Relaxed structures: CoAs2

A uniaxial stress strained CoAs2 along [010]. Positive strain is tensile. The atoms and the rest of the lattice relaxed, so that the only stress is the imposed one.

CoAs2 (P21/c), -1% uniaxial strain along [010], relaxed in r2SCAN:
{"group": "P2_1/c", "cell": {"a": 5.896, "b": 5.788, "c": 5.948, "beta": 115.81}, "sites": [["As", "4e", 0.1569, 0.6339, 0.3261], ["As", "4e", 0.3464, 0.1321, 0.6331], ["Co", "4e", 0.2285, 0.5011, 0.7154]]}

CoAs2 (P21/c), -1% uniaxial strain along [010], relaxed in PBEsol:
{"group": "P2_1/c", "cell": {"a": 5.861, "b": 5.745, "c": 5.921, "beta": 116.16}, "sites": [["As", "4e", 0.1568, 0.6356, 0.3245], ["As", "4e", 0.3473, 0.1341, 0.6301], ["Co", "4e", 0.2275, 0.5003, 0.7127]]}

CoAs2 (P21/c), -0.5% uniaxial strain along [010], relaxed in r2SCAN:
{"group": "P2_1/c", "cell": {"a": 5.892, "b": 5.817, "c": 5.943, "beta": 115.8}, "sites": [["As", "4e", 0.157, 0.6342, 0.326], ["As", "4e", 0.3461, 0.1322, 0.6333], ["Co", "4e", 0.2286, 0.5011, 0.7155]]}

CoAs2 (P21/c), -0.5% uniaxial strain along [010], relaxed in PBEsol:
{"group": "P2_1/c", "cell": {"a": 5.855, "b": 5.774, "c": 5.915, "beta": 116.13}, "sites": [["As", "4e", 0.1569, 0.636, 0.3244], ["As", "4e", 0.3471, 0.1343, 0.6303], ["Co", "4e", 0.2275, 0.5003, 0.7129]]}

CoAs2 (P21/c), +0.5% uniaxial strain along [010], relaxed in r2SCAN:
{"group": "P2_1/c", "cell": {"a": 5.883, "b": 5.875, "c": 5.933, "beta": 115.77}, "sites": [["As", "4e", 0.1571, 0.6344, 0.3257], ["As", "4e", 0.3459, 0.1324, 0.6337], ["Co", "4e", 0.2286, 0.5013, 0.7157]]}

CoAs2 (P21/c), +0.5% uniaxial strain along [010], relaxed in PBEsol:
{"group": "P2_1/c", "cell": {"a": 5.844, "b": 5.832, "c": 5.904, "beta": 116.07}, "sites": [["As", "4e", 0.1571, 0.6366, 0.3243], ["As", "4e", 0.3467, 0.1345, 0.6308], ["Co", "4e", 0.2276, 0.5004, 0.7131]]}

CoAs2 (P21/c), +1% uniaxial strain along [010], relaxed in r2SCAN:
{"group": "P2_1/c", "cell": {"a": 5.879, "b": 5.905, "c": 5.928, "beta": 115.76}, "sites": [["As", "4e", 0.1572, 0.6345, 0.3256], ["As", "4e", 0.3458, 0.1324, 0.6339], ["Co", "4e", 0.2286, 0.5013, 0.7158]]}

CoAs2 (P21/c), +1% uniaxial strain along [010], relaxed in PBEsol:
{"group": "P2_1/c", "cell": {"a": 5.838, "b": 5.861, "c": 5.898, "beta": 116.04}, "sites": [["As", "4e", 0.1572, 0.6369, 0.3242], ["As", "4e", 0.3465, 0.1347, 0.6311], ["Co", "4e", 0.2276, 0.5004, 0.7133]]}

CoAs2 (P21/c), +1% uniaxial strain along [010], other dimensions held, relaxed in r2SCAN:
{"group": "P2_1/c", "cell": {"a": 5.887, "b": 5.905, "c": 5.938, "beta": 115.79}, "sites": [["As", "4e", 0.1572, 0.6345, 0.3258], ["As", "4e", 0.3457, 0.1323, 0.634], ["Co", "4e", 0.2286, 0.5013, 0.7159]]}

CoAs2 (P21/c), +1% uniaxial strain along [010], other dimensions held, relaxed in PBEsol:
{"group": "P2_1/c", "cell": {"a": 5.849, "b": 5.861, "c": 5.909, "beta": 116.1}, "sites": [["As", "4e", 0.1571, 0.6368, 0.3244], ["As", "4e", 0.3466, 0.1345, 0.6312], ["Co", "4e", 0.2276, 0.5005, 0.7134]]}
